Orthorhombic Ti6NbAl5 from first principles

This crystal was derived from Ti6MoAl5 (Cmmm) by replacing Mo by Nb.

How was it computed?
Structure relaxed by r2SCAN in a DFT program. Relaxed separately: the hybrid HSE06, PBEsol and the machine-learned potential SevenNet-l3i5.

Computing times, on virtual CPUs of a shared AMD EPYC server
Method | k-points | One run
r2SCAN | 7×7×5 | 59 s on 1 CPU
PBEsol | 7×7×5 | 34 s on 1 CPU
r2SCAN+rVV10+SOC | 7×7×5 | 76 s on 2 CPUs
HSE06 | 7×7×5 | 45 s on 8 CPUs
SevenNet-l3i5 | n/a | under 1 s on 1 CPU
One run is the wall time to compute the 12-atom cell from scratch, at fixed geometry with those k-points, plus any analysis of its bands, orbitals and charges, which differs between methods.

A machine-learned potential finds that this structure, once disturbed, distorts and gains at least 13 meV per atom. HSE06 tends to make a metal's bands too wide and its moments too large, so a GGA is often nearer to measurement. The density of states is a broadened average over interpolated bands, and can be 20% or more from the value at the Fermi level itself.

Where are the atoms?
Orthorhombic, Cmmm (No. 65), with a = 4.522 Å, b = 13.631 Å, c = 6.342 Å
Al 2c (0, 1/2, 1/2), 4i (0, 0.1543, 0), 4j (0, 0.1707, 1/2)
Ti 4k (0, 0, 0.262), 8n (0, 0.3317, 0.242)
Nb 2b (0, 1/2, 0)

What does the calculation predict?
Property | Method and value
Formation energy (eV/atom) | r2SCAN gives −0.371, HSE06 gives −0.368, PBEsol gives −0.334, SevenNet-l3i5 gives −0.339
Volume per atom (Å³) | r2SCAN gives 16.29, HSE06 gives 16.16, PBEsol gives 15.99, SevenNet-l3i5 gives 16.59
Density of states within 0.4 eV of E_F (states/eV per atom) | r2SCAN gives 0.78, HSE06 gives 0.53, PBEsol gives 0.88

It has no band gap in r2SCAN, and the states at the Fermi level are mainly Ti d. It has none in HSE06 either.

What is known of its stability?
At 0 K, PBEsol finds a vibration that is very soft or unstable.